Relaxed structures: In2GaAlN4

In In2GaAlN4, one Al atom in 4 was replaced by Si, Cd or Sn. All runs used one cell of 32 atoms, in which the atoms and the lattice relaxed.

Si substituting for Al in In2GaAlN4 (P3m1), 1 in 4, relaxed in PBEsol (VASP):
{"group": "P3m1", "cell": {"a": 6.645, "c": 11.006}, "sites": [["Al", "3d", 0.504, 0.008, 0.5044], ["Ga", "1a", 0, 0, 0.0013], ["Ga", "3d", 0.0003, 0.5002, 0.002], ["In", "1c", "2/3", "1/3", 0.2525], ["In", "1c", "2/3", "1/3", 0.7533], ["In", "3d", 0.1658, 0.3315, 0.2536], ["In", "3d", 0.1666, 0.3332, 0.75], ["N", "1a", 0, 0, 0.1757], ["N", "1a", 0, 0, 0.6627], ["N", "1c", "2/3", "1/3", 0.4527], ["N", "1c", "2/3", "1/3", 0.9492], ["N", "3d", 0.0011, 0.5005, 0.1777], ["N", "3d", 0.156, 0.312, 0.4565], ["N", "3d", 0.1664, 0.3327, 0.9464], ["N", "3d", 0.5003, 0.0006, 0.6723], ["Si", "1a", 0, 0, 0.5041]]}

Cd substituting for Al in In2GaAlN4 (P3m1), 1 in 4, spin-polarized, relaxed in PBEsol (VASP):
{"group": "P3m1", "cell": {"a": 6.719, "c": 11.019}, "sites": [["Al", "3d", 0.0047, 0.5023, 0.5006], ["Cd", "1a", 0, 0, 0.4999], ["Ga", "1a", 0, 0, 0.0012], ["Ga", "3d", 0.5008, 0.0017, 0.0024], ["In", "1c", "2/3", "1/3", 0.2564], ["In", "1c", "2/3", "1/3", 0.7469], ["In", "3d", 0.1683, 0.3366, 0.2521], ["In", "3d", 0.1695, 0.339, 0.7534], ["N", "1a", 0, 0, 0.1781], ["N", "1a", 0, 0, 0.6974], ["N", "1c", "2/3", "1/3", 0.4542], ["N", "1c", "2/3", "1/3", 0.9455], ["N", "3d", 0.0011, 0.5005, 0.6725], ["N", "3d", 0.1679, 0.3358, 0.951], ["N", "3d", 0.1848, 0.3696, 0.445], ["N", "3d", 0.5018, 0.0035, 0.1765]]}

Sn substituting for Al in In2GaAlN4 (P3m1), 1 in 4, relaxed in PBEsol (VASP):
{"group": "P3m1", "cell": {"a": 6.73, "c": 11.034}, "sites": [["Al", "3d", 0.0007, 0.5003, 0.5033], ["Ga", "1a", 0, 0, 0.0016], ["Ga", "3d", 0.501, 0.002, 0.0021], ["In", "1c", "2/3", "1/3", 0.2548], ["In", "1c", "2/3", "1/3", 0.7494], ["In", "3d", 0.1679, 0.3359, 0.2487], ["In", "3d", 0.1699, 0.3398, 0.7539], ["N", "1a", 0, 0, 0.1775], ["N", "1a", 0, 0, 0.6862], ["N", "1c", "2/3", "1/3", 0.4548], ["N", "1c", "2/3", "1/3", 0.9468], ["N", "3d", 0.1672, 0.3345, 0.9499], ["N", "3d", 0.1788, 0.3576, 0.449], ["N", "3d", 0.5, 0.0001, 0.673], ["N", "3d", 0.5016, 0.0032, 0.1767], ["Sn", "1a", 0, 0, 0.4989]]}
